Relaxed structures: CuBeSe2

A uniaxial stress strained CuBeSe2 along [110]. Positive strain is tensile. The atoms and the rest of the lattice relaxed, so that the only stress is the imposed one.

CuBeSe2 (I-42d), relaxed in PBEsol (VASP):
{"group": "I-42d", "cell": {"a": 5.315, "c": 10.374}, "sites": [["Be", "4b", 0, 0, 0.5], ["Cu", "4a", 0, 0, 0], ["Se", "8d", 0.2281, 0.75, 0.625]]}

CuBeSe2 (I-42d), -1% uniaxial strain along [110], relaxed in r2SCAN (VASP):
{"group": "Fdd2", "cell": {"a": 7.507, "b": 7.582, "c": 10.489}, "sites": [["Be", "8a", 0, 0, 0.5003], ["Cu", "8a", 0, 0, 0.0008], ["Se", "16b", 0.011, 0.2388, 0.6244]]}

CuBeSe2 (I-42d), -1% uniaxial strain along [110], relaxed in PBEsol (VASP):
{"group": "Fdd2", "cell": {"a": 7.441, "b": 7.516, "c": 10.452}, "sites": [["Be", "8a", 0, 0, 0.5004], ["Cu", "8a", 0, 0, 0.0007], ["Se", "16b", 0.0109, 0.239, 0.6244]]}

CuBeSe2 (I-42d), -0.5% uniaxial strain along [110], relaxed in r2SCAN (VASP):
{"group": "Fdd2", "cell": {"a": 7.545, "b": 7.582, "c": 10.45}, "sites": [["Be", "8a", 0, 0, 0.5002], ["Cu", "8a", 0, 0, 0.0004], ["Se", "16b", 0.0111, 0.2388, 0.6247]]}

CuBeSe2 (I-42d), -0.5% uniaxial strain along [110], relaxed in PBEsol (VASP):
{"group": "Fdd2", "cell": {"a": 7.479, "b": 7.516, "c": 10.413}, "sites": [["Be", "8a", 0, 0, 0.5002], ["Cu", "8a", 0, 0, 0.0004], ["Se", "16b", 0.011, 0.239, 0.6247]]}

CuBeSe2 (I-42d), +0.5% uniaxial strain along [110], relaxed in r2SCAN (VASP):
{"group": "Fdd2", "cell": {"a": 7.584, "b": 7.621, "c": 10.375}, "sites": [["Be", "8a", 0, 0, 0.7502], ["Cu", "8a", 0, 0, 0.2504], ["Se", "16b", 0.0111, 0.2388, 0.8747]]}

CuBeSe2 (I-42d), +0.5% uniaxial strain along [110], relaxed in PBEsol (VASP):
{"group": "Fdd2", "cell": {"a": 7.517, "b": 7.554, "c": 10.336}, "sites": [["Be", "8a", 0, 0, 0.7502], ["Cu", "8a", 0, 0, 0.2503], ["Se", "16b", 0.011, 0.239, 0.8747]]}

CuBeSe2 (I-42d), +1% uniaxial strain along [110], relaxed in r2SCAN (VASP):
{"group": "Fdd2", "cell": {"a": 7.585, "b": 7.659, "c": 10.338}, "sites": [["Be", "8a", 0, 0, 0.7504], ["Cu", "8a", 0, 0, 0.2507], ["Se", "16b", 0.0111, 0.2388, 0.8745]]}

CuBeSe2 (I-42d), +1% uniaxial strain along [110], relaxed in PBEsol (VASP):
{"group": "Fdd2", "cell": {"a": 7.518, "b": 7.592, "c": 10.298}, "sites": [["Be", "8a", 0, 0, 0.7504], ["Cu", "8a", 0, 0, 0.2507], ["Se", "16b", 0.0109, 0.239, 0.8744]]}

CuBeSe2 (I-42d), +1% uniaxial strain along [110], other dimensions held, relaxed in r2SCAN (VASP):
{"group": "Fdd2", "cell": {"a": 7.583, "b": 7.659, "c": 10.413}, "sites": [["Be", "8a", 0, 0, 0.7503], ["Cu", "8a", 0, 0, 0.2508], ["Se", "16b", 0.011, 0.2388, 0.8745]]}

CuBeSe2 (I-42d), +1% uniaxial strain along [110], other dimensions held, relaxed in PBEsol (VASP):
{"group": "Fdd2", "cell": {"a": 7.516, "b": 7.592, "c": 10.375}, "sites": [["Be", "8a", 0, 0, 0.7504], ["Cu", "8a", 0, 0, 0.2507], ["Se", "16b", 0.0108, 0.2391, 0.8744]]}
